Relaxed structures: Sr2MgCl6

In Sr2MgCl6, every Mg atom was replaced by Ca or Zn. Each began in the structure of Sr2MgCl6, and the atoms and the lattice relaxed within its symmetry.

Sr2MgCl6 (C2/m), relaxed in r2SCAN (VASP):
{"group": "C2/m", "cell": {"a": 11.997, "b": 4.087, "c": 9.326, "beta": 91.69}, "sites": [["Cl", "4i", 0.068, 0, 0.24], ["Cl", "4i", 0.1363, 0.5, 0.9459], ["Cl", "4i", 0.1413, 0.5, 0.563], ["Mg", "2a", 0, 0, 0], ["Sr", "4i", 0.2445, 0.5, 0.2808]]}

Sr2MgCl6 (C2/m), relaxed in PBEsol (VASP):
{"group": "C2/m", "cell": {"a": 11.897, "b": 4.058, "c": 9.193, "beta": 91.82}, "sites": [["Cl", "4i", 0.0673, 0, 0.244], ["Cl", "4i", 0.1373, 0.5, 0.9475], ["Cl", "4i", 0.1416, 0.5, 0.5635], ["Mg", "2a", 0, 0, 0], ["Sr", "4i", 0.2436, 0.5, 0.2803]]}

Sr2MgCl6 (C2/m), relaxed in MS-PBEl (VASP):
{"group": "C2/m", "cell": {"a": 12.623, "b": 4.197, "c": 9.463, "beta": 93.73}, "sites": [["Cl", "4i", 0.0677, 0, 0.2409], ["Cl", "4i", 0.132, 0.5, 0.9552], ["Cl", "4i", 0.15, 0.5, 0.5707], ["Mg", "2a", 0, 0, 0], ["Sr", "4i", 0.234, 0.5, 0.2814]]}

Sr2MgCl6 (C2/m), relaxed in PBEsol+D3(BJ) (SIESTA):
{"group": "C2/m", "cell": {"a": 11.322, "b": 4.047, "c": 9.002, "beta": 91.51}, "sites": [["Cl", "4i", 0.0589, 0, 0.2536], ["Cl", "4i", 0.1361, 0.5, 0.5632], ["Cl", "4i", 0.1421, 0.5, 0.9502], ["Mg", "2a", 0, 0, 0], ["Sr", "4i", 0.2454, 0.5, 0.28]]}

Sr2CaCl6 (C2/m), unstable to distortion according to a learned potential, relaxed in PBEsol (VASP):
{"group": "C2/m", "cell": {"a": 12.045, "b": 4.085, "c": 9.964, "beta": 91.33}, "sites": [["Ca", "2a", 0, 0, 0], ["Cl", "4i", 0.086, 0, 0.7571], ["Cl", "4i", 0.1381, 0.5, 0.4405], ["Cl", "4i", 0.1405, 0.5, 0.0829], ["Sr", "4i", 0.2497, 0, 0.301]]}
